Relaxed structures: Pd2Cu13

One point defect at a time was put into Pd2Cu13: Cu vacancy (site 2 of 7); Cu vacancy (site 4 of 7). The perfect cell has 30 atoms. Its lattice was held, and the atoms relaxed.

A neutral Cu vacancy (site 2 of 7) in Pd2Cu13 (P-1), 30-atom cell, relaxed in r2SCAN:
29
Lattice="-1.6307 3.6509 -5.4618 3.4734 -2.1025 -5.4387 -6.336 -5.7187 -0.0899" pbc="T T T"
Cu -2.76 -2.646 -9.854
Cu -3.37 -4.833 -8.815
Cu -5.095 -2.985 -8.802
Cu -1.117 -1.089 -8.797
Cu -1.628 -3.281 -7.678
Cu -3.374 -1.466 -7.656
Cu 0.679 0.549 -7.611
Pd -1.685 0.188 -6.694
Pd -2.237 -5.582 -6.641
Cu -3.974 -3.638 -6.601
Cu -5.64 -1.761 -6.63
Cu 0.069 -1.746 -6.577
Cu -6.249 -3.962 -5.556
Cu -0.495 -3.969 -5.488
Cu -2.223 -2.077 -5.489
Cu -3.984 -0.208 -5.501
Cu 3.465 -2.108 -5.439
Cu 1.745 -0.206 -5.433
Cu -4.555 -2.412 -4.404
Cu -0.532 -0.549 -4.39
Pd -2.798 -4.291 -4.341
Cu 1.102 -2.415 -4.33
Pd -2.269 1.403 -4.346
Cu -5.175 -4.706 -3.392
Cu -2.815 -0.928 -3.305
Cu -3.357 -3.095 -2.193
Cu 0.582 -1.166 -2.207
Cu -1.126 0.661 -2.183
Cu -1.742 -1.509 -1.127

A neutral Cu vacancy (site 2 of 7) in Pd2Cu13 (P-1), 30-atom cell, relaxed in PBEsol:
29
Lattice="-1.6267 3.6352 -5.4392 3.4591 -2.0929 -5.4142 -6.3084 -5.6892 -0.0899" pbc="T T T"
Cu -2.751 -2.629 -9.813
Cu -3.357 -4.81 -8.775
Cu -5.075 -2.965 -8.764
Cu -1.113 -1.078 -8.758
Cu -1.623 -3.265 -7.647
Cu -3.36 -1.451 -7.626
Cu 0.671 0.546 -7.581
Pd -1.679 0.189 -6.659
Pd -2.227 -5.552 -6.609
Cu -3.957 -3.618 -6.573
Cu -5.619 -1.748 -6.602
Cu 0.068 -1.735 -6.55
Cu -6.225 -3.943 -5.532
Cu -0.496 -3.949 -5.463
Cu -2.214 -2.066 -5.465
Cu -3.967 -0.202 -5.478
Cu 3.45 -2.098 -5.413
Cu 1.74 -0.203 -5.41
Cu -4.536 -2.401 -4.387
Cu -0.531 -0.545 -4.37
Pd -2.787 -4.272 -4.326
Cu 1.097 -2.406 -4.311
Pd -2.26 1.397 -4.331
Cu -5.15 -4.68 -3.375
Cu -2.802 -0.922 -3.292
Cu -3.344 -3.081 -2.186
Cu 0.577 -1.163 -2.196
Cu -1.121 0.662 -2.175
Cu -1.733 -1.503 -1.122

A neutral Cu vacancy (site 4 of 7) in Pd2Cu13 (P-1), 30-atom cell, relaxed in r2SCAN:
29
Lattice="-1.6307 3.6509 -5.4618 3.4734 -2.1025 -5.4387 -6.336 -5.7187 -0.0899" pbc="T T T"
Cu -2.764 -2.64 -9.867
Cu -3.365 -4.832 -8.819
Cu -5.11 -2.988 -8.791
Cu -1.105 -1.07 -8.788
Cu -1.648 -3.267 -7.685
Cu -3.373 -1.421 -7.667
Cu 0.704 0.552 -7.604
Pd -2.249 -5.592 -6.658
Cu -3.98 -3.615 -6.63
Cu -5.657 -1.772 -6.641
Cu 0.081 -1.757 -6.58
Pd -1.618 0.211 -6.643
Cu -6.218 -3.963 -5.54
Cu -0.517 -3.964 -5.483
Cu -2.239 -2.06 -5.502
Cu -3.985 -0.186 -5.506
Cu -1.628 3.636 -5.47
Cu 1.736 -0.227 -5.441
Pd -2.873 -4.327 -4.375
Cu -4.572 -2.396 -4.419
Cu -0.509 -0.555 -4.362
Cu 1.144 -2.414 -4.333
Pd -2.242 1.409 -4.334
Cu -5.191 -4.757 -3.367
Cu -1.126 -2.726 -3.325
Cu -2.843 -0.899 -3.302
Cu -3.401 -3.088 -2.201
Cu -1.099 0.616 -2.176
Cu -1.737 -1.533 -1.126

A neutral Cu vacancy (site 4 of 7) in Pd2Cu13 (P-1), 30-atom cell, relaxed in PBEsol:
29
Lattice="-1.6267 3.6352 -5.4392 3.4591 -2.0929 -5.4142 -6.3084 -5.6892 -0.0899" pbc="T T T"
Cu -2.755 -2.624 -9.825
Cu -3.353 -4.81 -8.779
Cu -5.089 -2.969 -8.754
Cu -1.099 -1.061 -8.747
Cu -1.643 -3.252 -7.652
Cu -3.359 -1.409 -7.636
Cu 0.695 0.549 -7.573
Pd -2.24 -5.562 -6.625
Cu -3.963 -3.597 -6.601
Cu -5.637 -1.759 -6.614
Cu 0.079 -1.745 -6.55
Pd -1.615 0.212 -6.61
Cu -6.197 -3.943 -5.518
Cu -0.515 -3.946 -5.459
Cu -2.23 -2.049 -5.478
Cu -3.968 -0.182 -5.483
Cu -1.623 3.618 -5.451
Cu 1.732 -0.224 -5.418
Pd -2.859 -4.306 -4.359
Cu -4.554 -2.385 -4.4
Cu 1.14 -2.402 -4.312
Cu -0.508 -0.55 -4.344
Pd -2.235 1.402 -4.319
Cu -5.165 -4.73 -3.351
Cu -1.121 -2.714 -3.307
Cu -2.832 -0.891 -3.289
Cu -3.389 -3.074 -2.195
Cu -1.094 0.618 -2.169
Cu -1.728 -1.525 -1.121
